Relaxed structures: Cd6S3SeTe2

One point defect at a time was put into Cd6S3SeTe2: S vacancy (site 1 of 3); S vacancy (site 3 of 3); Cd vacancy (site 5 of 6). The perfect cell has 36 atoms. Its lattice was held, and the atoms relaxed.

A neutral S vacancy (site 1 of 3) in Cd6S3SeTe2 (P3m1), 36-atom cell, relaxed in PBE (VASP):
35
Lattice="-6.5805 -3.7993 0 -6.5805 3.7993 0 0 0 -21.5463" pbc="T T T"
Cd -4.252 -2.455 -21.317
Cd -8.619 -2.495 -21.174
Cd -6.471 1.381 -21.174
S -4.197 -2.423 -18.766
S -8.569 -2.495 -18.605
S -6.445 1.425 -18.605
Cd -8.627 0.064 -18.05
Cd -4.258 0.095 -18.05
Cd -6.327 -3.653 -17.568
S -4.435 -0.105 -15.449
S -8.888 0.011 -15.449
Cd -4.993 -2.883 -15.176
Cd -6.645 0.568 -14.47
Cd -2.83 1.559 -14.47
Te -4.451 -2.57 -12.131
Te -6.675 1.246 -11.753
Te -2.258 1.195 -11.753
Cd -6.478 -3.741 -10.661
Cd -4.488 -0.157 -10.68
Cd -8.961 -0.009 -10.68
Se -8.821 -0.001 -8.005
Se -4.411 -0.04 -8.005
Se -0.007 -0.004 -7.997
Cd -6.6 1.245 -7.102
Cd -2.222 1.26 -7.102
Cd -4.405 -2.543 -7.017
S -8.749 -2.514 -4.526
S -4.352 -2.513 -4.458
S -6.551 1.279 -4.526
Cd -6.565 -3.791 -3.759
Cd -8.727 0.009 -3.724
Cd -4.356 0.036 -3.724
Te -6.467 -3.734 -0.907
Te -8.617 0.038 -0.858
Te -4.276 0.116 -0.858

A neutral S vacancy (site 3 of 3) in Cd6S3SeTe2 (P3m1), 36-atom cell, relaxed in PBE (VASP):
35
Lattice="-6.5805 -3.7993 0 -6.5805 3.7993 0 0 0 -21.5463" pbc="T T T"
Cd -4.491 -2.394 -21.301
Cd -6.494 1.212 -21.278
Cd -2.37 1.28 -21.301
S -4.427 -2.494 -18.737
S -6.604 1.275 -18.727
S -2.252 1.274 -18.737
Cd -6.617 -3.773 -17.99
Cd -8.819 0.011 -17.99
Cd -4.417 0.012 -17.92
S -13.15 -0.004 -15.415
S -8.769 -0.014 -15.415
S -4.368 -0.016 -15.355
Cd -6.582 1.263 -14.664
Cd -8.746 -2.537 -14.61
Cd -10.955 1.237 -14.61
Te -6.498 1.214 -11.811
Te -8.634 -2.562 -11.74
Te -10.876 1.152 -11.74
Cd -4.283 -0.065 -10.684
Cd -8.636 -0.029 -10.508
Cd -6.49 3.687 -10.508
Se -4.266 -0.075 -8.017
Se -8.545 0.001 -7.824
Se -6.471 3.593 -7.824
Cd -8.657 -2.585 -7.159
Cd -10.868 1.185 -7.159
Cd -6.315 1.108 -6.574
S -4.442 -2.431 -4.546
S -2.314 1.256 -4.546
Cd -4.968 0.331 -4.208
Cd -6.653 -3.103 -3.567
Cd -9.418 -0.293 -3.567
Te -4.455 0.034 -1.183
Te -0.097 0.017 -0.848
Te -8.841 0.069 -0.848

A neutral Cd vacancy (site 5 of 6) in Cd6S3SeTe2 (P3m1), 36-atom cell, spin-polarized, relaxed in PBE (VASP):
{"group": "P31m", "cell": {"a": 7.599, "c": 21.546}, "sites": [["Cd", "1a", 0, 0, 0.4881], ["Cd", "1a", 0, 0, 0.8339], ["Cd", "2b", "1/3", "2/3", 0.1813], ["Cd", "2b", "1/3", "2/3", 0.4902], ["Cd", "2b", "1/3", "2/3", 0.8362], ["Cd", "3c", 0, 0.6654, 0.3214], ["Cd", "3c", 0, 0.6659, 0.682], ["Cd", "3c", 0, 0.6846, 0.9879], ["S", "1a", 0, 0, 0.7141], ["S", "2b", "1/3", "2/3", 0.7157], ["S", "3c", 0, 0.6555, 0.2054], ["S", "3c", 0, 0.6685, 0.8683], ["Se", "1a", 0, 0, 0.3664], ["Se", "2b", "1/3", "2/3", 0.3685], ["Te", "1a", 0, 0, 0.0561], ["Te", "2b", "1/3", "2/3", 0.0412], ["Te", "3c", 0, 0.668, 0.548]]}
